Relaxed structures: CoNi4Si10

In CoNi4Si10, one Si atom in 30 (site 1 of 5) was replaced by Ge or Sb. All runs used one cell of 45 atoms, in which the atoms and the lattice relaxed.

CoNi4Si10 (C2/m), relaxed in HSE06:
{"group": "C2/m", "cell": {"a": 6.544, "b": 3.778, "c": 15.617, "beta": 97.82}, "sites": [["Co", "2a", 0, 0, 0], ["Ni", "4i", 0.1, 0.5, 0.7992], ["Ni", "4i", 0.2001, 0, 0.5999], ["Si", "4i", 0.0486, 0, 0.1456], ["Si", "4i", 0.0501, 0.5, 0.651], ["Si", "4i", 0.1493, 0, 0.4497], ["Si", "4i", 0.1513, 0.5, 0.9527], ["Si", "4i", 0.2487, 0.5, 0.2482]]}

Ge substituting for Si (site 1 of 5) in CoNi4Si10 (C2/m), 1 in 30, relaxed in r2SCAN:
45
Lattice="5.6934 3.2856 0.0048 0 6.5711 0.0095 0 -2.168 15.5117" pbc="T T T"
Si 0 2.189 0.727
Si 3.795 2.189 0.727
Si 1.898 5.475 0.722
Si 0 0.003 2.254
Si 1.898 3.288 2.259
Si 3.796 6.574 2.264
Ni 0 2.192 3.103
Ni 3.796 2.192 3.103
Ni 1.898 5.478 3.073
Si 1.898 1.117 3.837
Si 3.813 4.372 3.842
Si 5.676 7.658 3.847
Si 0 2.2 5.417
Si 3.795 2.2 5.417
Ge 1.898 5.486 5.423
Ni 1.898 1.141 6.225
Ni 3.827 4.371 6.23
Ni 5.662 7.657 6.235
Si 1.898 3.287 7.003
Si 5.688 3.297 7.004
Si 3.801 6.582 7.008
Si 1.898 1.111 8.547
Si 0 4.396 8.552
Si 3.796 4.396 8.552
Ni 0.002 0.014 9.324
Ni 1.898 3.302 9.328
Ni 3.794 6.585 9.334
Si 0 2.205 10.107
Si 3.795 2.205 10.107
Si 1.898 5.49 10.115
Si 0.001 0.02 11.67
Si 1.898 3.307 11.674
Si 3.795 6.591 11.679
Ni 0 2.21 12.408
Ni 3.795 2.21 12.408
Ni 1.898 5.494 12.416
Si 1.898 1.114 13.248
Si 3.797 4.399 13.253
Si 5.692 7.685 13.257
Si 0.001 2.213 14.784
Si 3.795 2.213 14.784
Si 1.898 5.498 14.79
Co 1.898 1.116 15.508
Co 5.691 1.118 15.508
Co 3.798 4.403 15.513

Ge substituting for Si (site 1 of 5) in CoNi4Si10 (C2/m), 1 in 30, relaxed in PBEsol:
45
Lattice="5.701 3.2938 0.0025 0.0003 6.5871 0.0052 -0.0005 -2.1833 15.5024" pbc="T T T"
Si 0 2.194 0.72
Si 3.801 2.194 0.72
Si 1.901 5.488 0.713
Si 1.9 3.295 2.259
Si 5.7 3.296 2.26
Si 3.801 6.59 2.262
Ni 0 2.196 3.093
Ni 3.8 2.196 3.093
Ni 1.9 5.49 3.058
Si 1.9 1.116 3.832
Si 3.817 4.38 3.835
Si 5.685 7.674 3.837
Si 0 2.202 5.413
Si 3.8 2.202 5.413
Ge 1.9 5.496 5.417
Ni 1.9 1.142 6.217
Ni 3.835 4.377 6.219
Ni 5.667 7.67 6.222
Si 1.9 3.292 6.994
Si 5.697 3.298 6.995
Si 3.805 6.592 6.997
Si 1.9 1.109 8.542
Si 3.801 4.402 8.544
Si 5.7 7.695 8.547
Ni 0.002 0.007 9.322
Ni 1.9 3.305 9.323
Ni 3.798 6.595 9.327
Si 0 2.203 10.096
Si 3.8 2.203 10.096
Si 1.9 5.496 10.102
Si 0.001 0.013 11.665
Si 1.9 3.308 11.667
Si 3.799 6.601 11.67
Ni 0 2.208 12.404
Ni 3.8 2.208 12.404
Ni 1.9 5.5 12.411
Si 1.9 1.108 13.234
Si 3.802 4.401 13.237
Si 5.7 7.695 13.239
Si 0 2.21 14.778
Si 3.8 2.21 14.778
Si 1.9 5.502 14.781
Co 1.9 1.108 15.496
Co 5.699 1.111 15.496
Co 3.802 4.404 15.499

Ge substituting for Si (site 1 of 5) in CoNi4Si10 (C2/m), 1 in 30, relaxed in HSE06:
45
Lattice="5.6779 3.281 0.0067 0 6.562 0.0133 0 -2.1559 15.4885" pbc="T T T"
Si 0 2.184 0.727
Si 3.785 2.184 0.727
Si 1.893 5.465 0.724
Si -0.001 0.006 2.245
Si 1.893 3.286 2.251
Si 3.786 6.568 2.258
Ni 0 2.191 3.103
Ni 3.785 2.191 3.103
Ni 1.893 5.472 3.074
Si 1.893 1.115 3.831
Si 3.802 4.366 3.838
Si 5.662 7.647 3.845
Si 0 2.202 5.409
Si 3.785 2.202 5.409
Ge 1.893 5.483 5.417
Ni 1.893 1.144 6.218
Ni 3.818 4.369 6.226
Ni 5.645 7.65 6.232
Si 1.893 3.287 6.994
Si 5.674 3.293 6.995
Si 3.789 6.574 7.002
Si 1.893 1.117 8.537
Si 0 4.398 8.544
Si 3.786 4.398 8.544
Ni 0.002 0.02 9.311
Ni 1.893 3.304 9.316
Ni 3.783 6.582 9.324
Si 0 2.206 10.094
Si 3.785 2.206 10.094
Si 1.893 5.486 10.106
Si 0.001 0.029 11.656
Si 1.893 3.311 11.662
Si 3.784 6.591 11.67
Ni 0 2.214 12.388
Ni 3.785 2.214 12.388
Ni 1.893 5.494 12.4
Si 1.893 1.118 13.235
Si 3.786 4.399 13.242
Si 5.677 7.68 13.249
Si 0.001 2.221 14.765
Si 3.785 2.221 14.765
Si 1.893 5.501 14.772
Co 1.893 1.123 15.486
Co 5.676 1.125 15.486
Co 3.787 4.406 15.493

Sb substituting for Si (site 1 of 5) in CoNi4Si10 (C2/m), 1 in 30, relaxed in r2SCAN:
45
Lattice="5.7167 3.304 0.0053 0.002 6.6046 0.0119 -0.0023 -2.1734 15.6562" pbc="T T T"
Si 0.002 2.198 0.705
Si 3.812 2.199 0.704
Si 1.908 5.501 0.681
Si 0.001 0.003 2.227
Si 1.905 3.308 2.232
Si 3.81 6.609 2.239
Ni 1.907 5.506 3.01
Ni 0 2.203 3.096
Ni 3.811 2.205 3.095
Si 1.906 1.181 3.818
Si 3.879 4.365 3.827
Si 5.651 7.668 3.832
Si 0 2.215 5.456
Si 3.809 2.216 5.456
Sb 1.906 5.518 5.451
Ni 1.905 1.2 6.32
Ni 3.887 4.373 6.325
Ni 5.642 7.676 6.331
Si 1.906 3.281 7.146
Si 5.689 3.329 7.149
Si 3.84 6.631 7.154
Si 1.904 1.122 8.662
Si 3.81 4.426 8.667
Si 5.716 7.729 8.672
Ni 0.002 0.018 9.456
Ni 1.905 3.327 9.458
Ni 3.808 6.624 9.467
Si 0.001 2.22 10.232
Si 3.81 2.221 10.232
Si 1.906 5.521 10.245
Si -0.001 0.026 11.798
Si 1.904 3.331 11.802
Si 3.809 6.632 11.81
Ni 0.001 2.227 12.536
Ni 3.808 2.228 12.536
Ni 1.906 5.527 12.548
Si 1.905 1.123 13.367
Si 3.813 4.427 13.373
Si 5.715 7.73 13.379
Si -0.001 2.231 14.91
Si 3.808 2.232 14.909
Si 1.905 5.533 14.917
Co 1.904 1.124 15.629
Co 3.815 4.433 15.635
Co 5.712 7.736 15.641

Sb substituting for Si (site 1 of 5) in CoNi4Si10 (C2/m), 1 in 30, relaxed in PBEsol:
45
Lattice="5.7246 3.307 0.0064 0.0005 6.6131 0.0133 -0.0008 -2.1728 15.6395" pbc="T T T"
Si 0 2.2 0.701
Si 3.817 2.201 0.701
Si 1.909 5.507 0.677
Si 0.002 0.003 2.229
Si 1.908 3.314 2.235
Si 3.814 6.617 2.243
Ni 1.908 5.512 3.001
Ni 3.817 2.206 3.086
Ni 5.724 5.513 3.093
Si 1.908 1.182 3.813
Si 3.883 4.37 3.823
Si 5.659 7.676 3.829
Sb 1.908 5.526 5.446
Si 0 2.219 5.452
Si 3.816 2.22 5.452
Ni 1.908 1.203 6.31
Ni 3.893 4.378 6.317
Ni 5.648 7.685 6.324
Si 1.908 3.288 7.137
Si 5.698 3.332 7.14
Si 3.843 6.639 7.146
Si 1.908 1.125 8.655
Si -0.001 4.433 8.66
Si 3.816 4.433 8.66
Ni 0.003 0.02 9.45
Ni 1.908 3.334 9.453
Ni 3.813 6.633 9.463
Si 0.001 2.224 10.218
Si 3.816 2.225 10.218
Si 1.908 5.53 10.232
Si 0.001 0.03 11.79
Si 1.908 3.339 11.795
Si 3.814 6.643 11.803
Ni 0.001 2.233 12.529
Ni 3.815 2.233 12.529
Ni 1.908 5.537 12.542
Si 1.908 1.127 13.349
Si 3.818 4.435 13.356
Si 5.723 7.741 13.362
Si 0 2.237 14.901
Si 3.815 2.238 14.9
Si 1.908 5.544 14.909
Co 1.908 1.128 15.612
Co 3.82 4.441 15.619
Co 5.72 7.748 15.626

Sb substituting for Si (site 1 of 5) in CoNi4Si10 (C2/m), 1 in 30, relaxed in HSE06:
45
Lattice="5.7066 3.2951 0.0061 0.0003 6.5895 0.0125 -0.0005 -2.1667 15.6305" pbc="T T T"
Si 0 2.193 0.702
Si 3.804 2.193 0.702
Si 1.902 5.488 0.679
Si 0.001 0.002 2.218
Si 1.902 3.3 2.223
Si 3.803 6.592 2.23
Ni 1.902 5.493 3.007
Ni 0 2.198 3.09
Ni 3.804 2.198 3.09
Si 1.902 1.178 3.809
Si 3.871 4.354 3.817
Si 5.64 7.649 3.824
Si 0.001 2.21 5.445
Si 3.803 2.21 5.445
Sb 1.902 5.505 5.441
Ni 1.902 1.197 6.313
Ni 3.88 4.362 6.317
Ni 5.631 7.657 6.323
Si 1.902 3.275 7.134
Si 5.68 3.321 7.137
Si 3.832 6.615 7.143
Si 1.902 1.118 8.651
Si 0.001 4.417 8.655
Si 3.803 4.417 8.655
Ni 0.002 0.02 9.444
Ni 1.902 3.32 9.445
Ni 3.802 6.61 9.457
Si 0.001 2.217 10.215
Si 3.804 2.217 10.215
Si 1.902 5.51 10.23
Si 0.001 0.027 11.783
Si 1.902 3.324 11.787
Si 3.803 6.616 11.796
Ni 0.001 2.223 12.515
Ni 3.803 2.223 12.514
Ni 1.902 5.515 12.528
Si 1.902 1.122 13.35
Si 3.807 4.418 13.356
Si 5.704 7.713 13.362
Si 0 2.227 14.887
Si 3.803 2.227 14.887
Si 1.902 5.521 14.895
Co 1.902 1.123 15.603
Co 3.809 4.424 15.609
Co 5.702 7.718 15.615
